Computed properties of AgGaGeS4 (I-4)

AgGaGeS4 was built from AgAlGeS4 (I-4) by replacing Al by Ga.

The geometry is from HSE06 (our DFT code, 420 eV cutoff) under symmetry constraints. Single-point runs followed with mBJ (VASP). Values from r2SCAN (our DFT code) and the machine-learned potential PET-OMAD-S follow a separate relaxation.

Computing times, on virtual CPUs of a shared Intel Xeon server
Method | k-points | One run
HSE06 (our DFT code) | 4×4×4 | 3.7 min on 1 CPU
r2SCAN (our DFT code) | 6×6×6 | 2.3 min on 1 CPU
mBJ (VASP) | 6×6×6 | not given
DD-r2SCANH (VASP) | 3×3×3 | not given
HSE06+BSE (VASP) | 6×6×6 | not given
PET-OMAD-S | n/a | under 1 s on 1 CPU
One run is the wall time to compute the 7-atom cell from scratch, at fixed geometry with those k-points, plus any analysis of its bands, orbitals and charges, which differs between methods. One run of DD-r2SCANH (VASP) leaves out the run for its permittivity. Semilocal runs correct the energies, forces and stresses of HSE06 (our DFT code) for a coarse k-mesh, and a single run's time leaves them out. The time of a method with +BSE in its name includes its semilocal bands and screening, but not the run whose gap it borrows.

The formation energy's elemental references include the S8 molecule.

data_AgGaGeS4
_symmetry_space_group_name_H-M 'I-4'
_symmetry_Int_Tables_number 82
_cell_length_a 5.773
_cell_length_b 5.773
_cell_length_c 9.706
_cell_angle_alpha 90
_cell_angle_beta 90
_cell_angle_gamma 90
loop_
_atom_site_label
_atom_site_fract_x
_atom_site_fract_y
_atom_site_fract_z
Ga1 0 0 0.5
S1 0.285 0.2545 0.1348
Ge1 0.5 0 0.25
Ag1 0 0 0

Ga has 4 S at 2.29 Å; Ag has 4 S at 2.56 Å; Ge has 4 S at 2.22 Å.

Band gap (eV): HSE06 gives 3.07, r2SCAN gives 2.32, mBJ gives 2.74
Formation energy (eV/atom): HSE06 gives −0.536, r2SCAN gives −0.558, PET-OMAD-S gives −0.454
Volume per atom (Å³): HSE06 gives 23.10, r2SCAN gives 22.75, PET-OMAD-S gives 21.90
Bulk modulus (GPa): PET-OMAD-S gives 39
Harmonic-mean electron mass (m_e): r2SCAN gives 0.304
Harmonic-mean hole mass (m_e): r2SCAN gives 1.44
Shear modulus (GPa): PET-OMAD-S gives 20
Debye temperature from elasticity (K): PET-OMAD-S gives 263

In HSE06 the gap is indirect. Excitons were added by the Bethe-Salpeter equation (HSE06+BSE, in VASP), on r2SCAN bands moved rigidly to the gap of HSE06. The equation's k-mesh and limited bands can put its refractive index 5% off, or 10% near the absorption edge. HSE06's gap is often 1 to 3 eV too narrow in a wide-gap crystal, and about 1 eV in a thin film, which puts the excitons too low by as much, and an index up to 15% too high. In HSE06+BSE, the mean refractive index at 589 nm is 2.65.

At 0 K, HSE06 finds no imaginary vibration at the zone centre.